Crystal record: V6CuTeSe (P-6)

This crystal was built from Ti6CuTe2 (P-62m) by replacing 50% of the Te by Se in an ordered pattern, then replacing Ti by V.

We optimised the atoms and lattice with plane-wave r2SCAN in our DFT code, keeping the symmetry. We then ran the hybrid HISS+SOC (our DFT code) on the result. For comparison we relaxed it with the hybrid HSE06 (our DFT code) and PBEsol (our DFT code).

Computing times, on virtual CPUs of a shared AMD EPYC server
Method | k-points | One run
r2SCAN (our DFT code) | 5×5×9 | 60 s on 1 CPU
r2SCAN (VASP) | 5×5×9 | not given
PBEsol (our DFT code) | 5×5×9 | 30 s on 1 CPU
rMS-RPBEl (VASP) | 5×5×9 | not given
r2SCAN+SOC (our DFT code) | 5×5×9 | 2.2 min on 1 CPU
HISS+SOC (our DFT code) | 5×5×9 | 5.9 min on 16 CPUs
HSE06 (our DFT code) | 5×5×9 | 85 s on 6 CPUs
PBEsol+DMFT (w2dynamics) | 10×6×6 | not given
One run is the wall time to compute the 9-atom cell from scratch, at fixed geometry with those k-points, plus any analysis of its bands, orbitals and charges, which differs between methods. DMFT's k-points and times are for primitive cells, which can have fewer atoms, and one run covers its bands and all the iterations of its loop.

HSE06 tends to make a metal's bands too wide and its moments too large, so a GGA is often nearer to measurement. HISS+SOC tends to make a metal's bands too wide and its moments too large, so a GGA is often nearer to measurement. HISS is a doubly range-separated hybrid on PBE, with exact exchange only at middle range. The density of states is a broadened average over interpolated bands, and can be 20% or more from the value at the Fermi level itself.

The crystal is hexagonal (P-6). Its primitive cell in extended XYZ format, in Å:
9
Lattice="6.7139 0 0 -3.3569 5.8144 0 0 0 3.3691" pbc="T T T"
V -0.792 5.537 0
V 1.835 3.731 0
V -1.043 2.36 0
V 1.676 5.738 1.685
V 0.774 1.494 1.685
V -2.45 4.397 1.685
Cu 0 0 0
Se 0 3.876 1.685
Te 3.357 1.938 1.685

Property | r2SCAN | HSE06 | PBEsol | HISS+SOC
Formation energy (eV/atom) | −0.025 | −0.040 | −0.040 | n/a
Volume per atom (Å³) | 14.61 | 14.36 | 14.27 | n/a
Density of states at E_F (states/eV per atom) | 0.87 | 0.60 | 0.89 | 0.32

It has no band gap in r2SCAN, and the states at the Fermi level are mainly V d. It has none in HISS+SOC or HSE06 either. Dynamical mean-field theory (PBEsol+DMFT in w2dynamics; U = 9.4 eV and J = 0.98 eV on Cu d; U = 4.9 eV and J = 0.64 eV on V d; a static U of 3 eV on Se p and 2 eV on Te p) describes the paramagnet at 600 K. Such results depend on U and J, and some true Mott insulators stay metals. The paramagnet is a Fermi liquid. It has a mass enhancement of 1.4 and no large unscreened d moment.

At 0 K, the machine-learned potential SevenNet-l3i5 finds no imaginary vibration in a supercell of 18 atoms.